Relaxed structures: MgCr2O4

In MgCr2O4, one Mg atom in 4 was replaced by Zn, Ag or Bi. All runs used one cell of 28 atoms, in which the atoms and the lattice relaxed.

MgCr2O4 (I41/amd), spin-polarized, relaxed in r2SCAN (VASP):
{"group": "I4_1/amd", "origin": 2, "cell": {"a": 5.925, "c": 8.258}, "sites": [["Cr", "8c", 0, 0, 0], ["Mg", "4b", 0, 0.25, 0.375], ["O", "16h", 0, 0.0239, 0.7583]]}

Zn substituting for Mg in MgCr2O4 (I41/amd), 1 in 4, spin-polarized, relaxed in r2SCAN (VASP):
{"group": "P-4m2", "cell": {"a": 5.923, "c": 8.261}, "sites": [["Cr", "4j", 0, 0.2497, 0.6249], ["Cr", "4k", 0.2505, 0.5, 0.8753], ["Mg", "1c", 0.5, 0.5, 0.5], ["Mg", "2g", 0, 0.5, 0.249], ["O", "4j", 0, 0.2264, 0.3835], ["O", "4j", 0, 0.2743, 0.8665], ["O", "4k", 0.2262, 0.5, 0.6337], ["O", "4k", 0.2742, 0.5, 0.1165], ["Zn", "1a", 0, 0, 0]]}

Ag substituting for Mg in MgCr2O4 (I41/amd), 1 in 4, spin-polarized, relaxed in r2SCAN (VASP):
{"group": "P-4m2", "cell": {"a": 5.941, "c": 8.403}, "sites": [["Ag", "1a", 0, 0, 0], ["Cr", "4j", 0, 0.2512, 0.6205], ["Cr", "4k", 0.251, 0.5, 0.872], ["Mg", "1c", 0.5, 0.5, 0.5], ["Mg", "2g", 0, 0.5, 0.2467], ["O", "4j", 0, 0.2262, 0.3828], ["O", "4j", 0, 0.2923, 0.8514], ["O", "4k", 0.2286, 0.5, 0.6319], ["O", "4k", 0.2724, 0.5, 0.1122]]}

Bi substituting for Mg in MgCr2O4 (I41/amd), 1 in 4, spin-polarized, relaxed in r2SCAN (VASP):
28
Lattice="0 4.262 -4.262 0 4.2617 4.2617 8.4425 0 0" pbc="T T T"
O 5.234 3.312 -3.312
Cr 3.239 3.185 -3.185
O 1.281 3.013 -3.013
Mg 6.326 2.131 -2.131
O 1.281 1.249 -1.249
O 3.143 3.095 -1.167
O 5.3 5.429 -1.167
Cr 3.239 1.077 -1.077
Cr 1.107 3.223 -1.039
O 7.494 3.279 -0.983
O 0.949 5.245 -0.983
Cr 7.335 5.301 -1.039
O 5.234 0.95 -0.95
Bi 0 0 0
Mg 4.221 4.262 0
O 3.209 0.95 0.95
Cr 7.335 3.223 1.039
O 0.949 3.279 0.983
O 7.494 5.245 0.983
Cr 1.107 5.301 1.039
Cr 5.203 1.077 1.077
O 7.161 1.248 1.248
O 5.3 3.095 1.167
O 3.143 5.428 1.167
Mg 2.116 2.131 2.131
O 7.161 3.013 3.013
Cr 5.203 3.185 3.185
O 3.209 3.312 3.312

Bi substituting for Mg in MgCr2O4 (I41/amd), 1 in 4, spin-polarized, relaxed in PBEsol (VASP):
{"group": "P-4m2", "cell": {"a": 6.02, "c": 8.299}, "sites": [["Bi", "1a", 0, 0, 0], ["Cr", "4j", 0, 0.2514, 0.6153], ["Cr", "4k", 0.2561, 0.5, 0.8691], ["Mg", "1c", 0.5, 0.5, 0.5], ["Mg", "2g", 0, 0.5, 0.2497], ["O", "4j", 0, 0.2201, 0.3772], ["O", "4j", 0, 0.2964, 0.8492], ["O", "4k", 0.2222, 0.5, 0.6257], ["O", "4k", 0.2728, 0.5, 0.1138]]}
